Relaxed structures: MgO

Shear strain was applied to MgO between [110] and [001]. The strain is the decrease of the right angle between them, in hundredths of a radian. Only the atoms relaxed in the strained cells.

MgO (Fm-3m), relaxed in PBE+D4 (CP2K):
{"group": "Fm-3m", "cell": {"a": 4.256}, "sites": [["Mg", "4a", 0, 0, 0], ["O", "4b", 0, 0, 0.5]]}

MgO (Fm-3m), +1.5% shear strain between [110] and [001], relaxed in PBEsol (Quantum ESPRESSO):
{"group": "C2/m", "cell": {"a": 5.128, "b": 2.981, "c": 2.982, "beta": 124.69}, "sites": [["Mg", "2a", 0, 0, 0], ["O", "2d", 0, 0.5, 0.5]]}

MgO (Fm-3m), +1.5% shear strain between [110] and [001], relaxed in PBE (VASP):
{"group": "C2/m", "cell": {"a": 5.163, "b": 3.002, "c": 3.002, "beta": 124.69}, "sites": [["Mg", "2a", 0, 0, 0], ["O", "2d", 0, 0.5, 0.5]]}

MgO (Fm-3m), +1.5% shear strain between [110] and [001], relaxed in r2SCAN+D4 (VASP):
{"group": "C2/m", "cell": {"a": 5.089, "b": 2.959, "c": 2.959, "beta": 124.69}, "sites": [["Mg", "2a", 0, 0, 0], ["O", "2d", 0, 0.5, 0.5]]}

MgO (Fm-3m), +1.5% shear strain between [110] and [001], relaxed in PBE+D4 (CP2K):
{"group": "C2/m", "cell": {"a": 5.176, "b": 3.01, "c": 3.01, "beta": 124.69}, "sites": [["Mg", "2a", 0, 0, 0], ["O", "2d", 0, 0.5, 0.5]]}

MgO (Fm-3m), +3% shear strain between [110] and [001], relaxed in PBEsol (Quantum ESPRESSO):
{"group": "C2/m", "cell": {"a": 5.091, "b": 2.981, "c": 2.982, "beta": 124.11}, "sites": [["Mg", "2a", 0, 0, 0], ["O", "2d", 0, 0.5, 0.5]]}

MgO (Fm-3m), +3% shear strain between [110] and [001], relaxed in PBE (VASP):
{"group": "C2/m", "cell": {"a": 5.126, "b": 3.002, "c": 3.002, "beta": 124.11}, "sites": [["Mg", "2a", 0, 0, 0], ["O", "2d", 0, 0.5, 0.5]]}

MgO (Fm-3m), +3% shear strain between [110] and [001], relaxed in r2SCAN+D4 (VASP):
{"group": "C2/m", "cell": {"a": 5.053, "b": 2.959, "c": 2.959, "beta": 124.11}, "sites": [["Mg", "2a", 0, 0, 0], ["O", "2d", 0, 0.5, 0.5]]}

MgO (Fm-3m), +3% shear strain between [110] and [001], relaxed in PBE+D4 (CP2K):
{"group": "C2/m", "cell": {"a": 5.139, "b": 3.01, "c": 3.01, "beta": 124.11}, "sites": [["Mg", "2a", 0, 0, 0], ["O", "2d", 0, 0.5, 0.5]]}

MgO (Fm-3m), +4.5% shear strain between [110] and [001], relaxed in PBEsol (Quantum ESPRESSO):
{"group": "C2/m", "cell": {"a": 5.055, "b": 2.981, "c": 2.982, "beta": 123.54}, "sites": [["Mg", "2a", 0, 0, 0], ["O", "2d", 0, 0.5, 0.5]]}

MgO (Fm-3m), +4.5% shear strain between [110] and [001], relaxed in PBE (VASP):
{"group": "C2/m", "cell": {"a": 5.09, "b": 3.002, "c": 3.003, "beta": 123.54}, "sites": [["Mg", "2a", 0, 0, 0], ["O", "2d", 0, 0.5, 0.5]]}

MgO (Fm-3m), +4.5% shear strain between [110] and [001], relaxed in r2SCAN+D4 (VASP):
{"group": "C2/m", "cell": {"a": 5.017, "b": 2.959, "c": 2.96, "beta": 123.54}, "sites": [["Mg", "2a", 0, 0, 0], ["O", "2d", 0, 0.5, 0.5]]}

MgO (Fm-3m), +4.5% shear strain between [110] and [001], relaxed in PBE+D4 (CP2K):
{"group": "C2/m", "cell": {"a": 5.103, "b": 3.01, "c": 3.011, "beta": 123.54}, "sites": [["Mg", "2a", 0, 0, 0], ["O", "2d", 0, 0.5, 0.5]]}
